Relaxed structures: BPO4

In BPO4, every P atom was replaced by N or As. Each began in the structure of BPO4, and the atoms and the lattice relaxed within its symmetry.

BNO4 (I-4), relaxed in PBEsol (GPAW):
{"group": "I-4", "cell": {"a": 4.005, "c": 6.0}, "sites": [["B", "2d", 0, 0.5, 0.75], ["N", "2a", 0, 0, 0], ["O", "8g", 0.1708, 0.7679, 0.8753]]}

BAsO4 (I-4), relaxed in PBEsol (GPAW):
{"group": "I-4", "cell": {"a": 4.518, "c": 6.807}, "sites": [["As", "2a", 0, 0, 0], ["B", "2d", 0, 0.5, 0.75], ["O", "8g", 0.162, 0.7218, 0.8667]]}

BAsO4 (I-4), held on the lattice of BPO4, relaxed in PBEsol (GPAW):
{"group": "I-4", "cell": {"a": 4.38, "c": 6.68}, "sites": [["As", "2a", 0, 0, 0], ["B", "2d", 0, 0.5, 0.75], ["O", "8g", 0.1793, 0.719, 0.867]]}
